Magnetic moments of ErCoO3 (Pnma)

The starting structure is Materials Project mp-562779.

VASP relaxed the atoms and the lattice in PBE+U, with PBE PAW potentials (O, Co, Er_3), a 520 eV cutoff, Gaussian smearing of 0.05 eV, U = 3.32 eV on Co d and 4×3×5 k-points along the computed cell's own vectors. r2SCAN was run once at that geometry, with no U, from the same starting spins. The spins are collinear and spin–orbit coupling is left out, so no moment has an orbital part. An atom's moment is the part within a sphere round it, so the atoms' moments needn't add up to the cell's.

Computing times, on virtual CPUs of a shared Intel Xeon server
Method | k-points | Work | Runs | Total CPU time
PBE+U (VASP) | 4×3×5 | 1 cell of 20 atoms, relaxed | 30 | 27 h
r2SCAN (VASP) | 4×3×5 | 1 cell of 20 atoms, fixed geometry | 1 | 28 min
A total includes any relaxation, mostly from another method's geometry, and further runs for band edges, spin states, other properties or references, whose cells and meshes can differ.

The 4f electrons of Er are frozen in the core, as in Er³⁺, so no computed moment includes theirs. By Hund's rules the free ion has 9 μB, from spin and orbit together, and a crystal's field can lower that. The PBE+U formation energy is against the pure elements, each relaxed by the same method but with no U on Co. It includes the fitted corrections of Wang et al. (2021) that the Materials Project uses: −0.687 eV for each O and −1.638 eV for each Co. In a test on known compounds, such values lay typically 0.05 eV per atom from measured enthalpies, and over 0.18 in one case of ten. It doesn't show whether the crystal is stable against other compounds.

Property | Method and value
Net spin moment of the 20-atom cell, without the 4f electrons of Er | PBE+U gives 0.00 μB, r2SCAN gives 0.00 μB
Formation energy | PBE+U gives −2.675 eV/atom
Volume | PBE+U gives 10.29 Å³ per atom

In PBE+U the state given has no atom with a moment of 0.1 μB or more, and a gap at the computed k-points. Its spins started with sizes of 0.6 μB on Co. The crystal was first relaxed from a start with parallel spins, and two other patterns of signs were then tried at that geometry. Both ended with much the same moments as the first. An order that wasn't tried may lie lower. The same was done from high starting moments on Co, which ended 14 meV per atom higher, with up to 3.0 μB on Co. The relaxation kept the symmetry of the atoms and their starting spins. Any distortions of under 0.02 Å were then averaged out.

The crystal is orthorhombic (Pnma). Its 20-atom cell in POSCAR format:
ErCoO3
1.0
5.4577 0 0
0 7.3655 0
0 0 5.1214
O Co Er
12 4 4
Direct
0.5313 0.75 0.8947
0.8025 0.0524 0.8092
0.1975 0.5524 0.1908
0.4687 0.25 0.1053
0.9687 0.25 0.3947
0.3025 0.4476 0.6908
0.6975 0.9476 0.3092
0.0313 0.75 0.6053
0.1975 0.9476 0.1908
0.8025 0.4476 0.8092
0.6975 0.5524 0.3092
0.3025 0.0524 0.6908
0 0.5 0.5
0 0 0.5
0.5 0.5 0
0.5 0 0
0.9248 0.75 0.0212
0.4248 0.75 0.4788
0.5752 0.25 0.5212
0.0752 0.25 0.9788

Spin moments in μB, without the 4f electrons of Er, in the same order of atoms:
PBE+U: 0.00 0.00 0.00 0.00 0.00 0.00 0.00 0.00 0.00 0.00 0.00 0.00 0.00 0.00 0.00 0.00 0.00 0.00 0.00 0.00
r2SCAN: 0.00 0.00 0.00 0.00 0.00 0.00 0.00 0.00 0.00 0.00 0.00 0.00 0.00 0.00 0.00 0.00 0.00 0.00 0.00 0.00

The measured lattice constant a is 5.4191 Å (Alonso et al., 2006), while PBE+U gives 5.458 Å. The measured lattice constant b is 7.3519 Å (Alonso et al., 2006), while PBE+U gives 7.366 Å. The measured lattice constant c is 5.1212 Å (Alonso et al., 2006), while PBE+U gives 5.121 Å.